ZrTaMoWSi8 (P2)

This crystal was derived from TiWSi4 (F222; itself made from TiSi2 by substitution) by replacing Ti by Zr, then replacing 50% of the Zr by Ta in an ordered pattern, then replacing 50% of the W by Mo in an ordered pattern.

Structure relaxed by PBEsol in a DFT program. Relaxed separately: the machine-learned potential PET-OMAD-S and r2SCAN.

Computing times, on virtual CPUs of a shared Intel Xeon (Granite Rapids) server
Method | k-points | One run
PBEsol | 7×5×5 | 2 min on 1 CPU
r2SCAN | 7×5×5 | 67 s on 1 CPU
PET-OMAD-S | n/a | under 1 s on 1 CPU
One run is the wall time to compute the 12-atom cell from scratch, at fixed geometry with those k-points, plus any analysis of its bands, orbitals and charges, which differs between methods.

The density of states is a broadened average over interpolated bands, and can be 20% or more from the value at the Fermi level itself.

The crystal is monoclinic (P2). Its primitive cell in extended XYZ format, in Å:
12
Lattice="0 -4.7392 0 4.2019 0 -4.3116 4.194 0 4.3039" pbc="T T T"
Si 5.489 -2.349 0.013
Si 1.29 -0.022 -0.021
Si 2.907 -2.349 -0.02
Si 7.106 -0.022 0.013
Si 3.387 -3.546 -2.16
Si 3.406 -1.19 2.153
Si 5.009 -3.546 2.152
Si 4.99 -1.19 -2.16
Ta 2.101 -1.175 -2.156
Zr 2.097 -3.561 2.152
Mo 0 -2.409 0
W 4.198 -4.705 -0.004

Property | Method and value
Formation energy (eV/atom) | PBEsol gives −0.490, PET-OMAD-S gives −0.501, r2SCAN gives −0.349
Volume per atom (Å³) | PBEsol gives 14.28, PET-OMAD-S gives 14.20, r2SCAN gives 14.49
Bulk modulus (GPa) | PET-OMAD-S gives 174
Density of states within 0.4 eV of E_F (states/eV per atom) | PBEsol gives 0.35, r2SCAN gives 0.30

It has no band gap in PBEsol.

At 0 K, PET-OMAD-S finds no imaginary vibration in a supercell of 24 atoms.